Crystal record: Cs2CdHgBr6 (Fm-3m)

This crystal was modelled from CsCdBr3 (Pm-3m) by replacing 50% of the Cd by Hg in an ordered pattern.

How was it computed?
We optimised the atoms and lattice with plane-wave PBEsol in GPAW, keeping the symmetry. We then ran the hybrid HSE06 (VASP) on the result. For comparison we relaxed it with the machine-learned potential PET-OMat-S and r2SCAN (VASP).

Computing times, on virtual CPUs of a shared server
Method | k-points | One run
PBEsol (GPAW) | 5×5×5 | 3.8 min on 2 CPUs
r2SCAN (VASP) | 5×5×5 | not given
HSE06 (VASP) | 3×3×3 | not given
PET-OMat-S | n/a | under 1 s on 1 CPU
One run is the wall time to compute the 10-atom cell from scratch, at fixed geometry with those k-points, plus any analysis of its bands, orbitals and charges, which differs between methods.

A machine-learned potential finds that this structure, once disturbed, distorts and gains at least 44 meV per atom. Spin-orbit coupling is left out of the properties listed below, though the crystal holds Hg. The formation energy's elemental references include the Br2 molecule.

Where are the atoms?
The crystal is cubic (Fm-3m). Its primitive cell in POSCAR format:
Cs2CdHgBr6
1.0
5.5153 0 5.5153
0 5.5153 5.5153
-5.5153 0 5.5153
Br Hg Cd Cs
6 1 1 2
Direct
0.998 0.5 0.002
0.502 0.5 0.498
0.998 0.5 0.498
0.502 0.5 0.002
0.502 0.9959 0.002
0.998 0.0041 0.498
0.25 0.5 0.75
0.75 0.5 0.25
0 0 0
0.5 0 0.5

Cd has 6 Br at 2.74 Å; Hg has 6 Br at 2.78 Å.

What is known of its stability?
At 0 K, PBEsol finds it unstable, with imaginary vibration at the zone centre (down to 38i cm⁻¹).

What does the calculation predict?
Property | PBEsol | HSE06 | PET-OMat-S | r2SCAN
Band gap (eV) | 0.00 | 0.65 | n/a | 0.15
Formation energy (eV/atom) | −1.275 | n/a | −1.247 | n/a
Volume per atom (Å³) | 33.55 | n/a | 36.19 | 34.73

It has no band gap in PBEsol.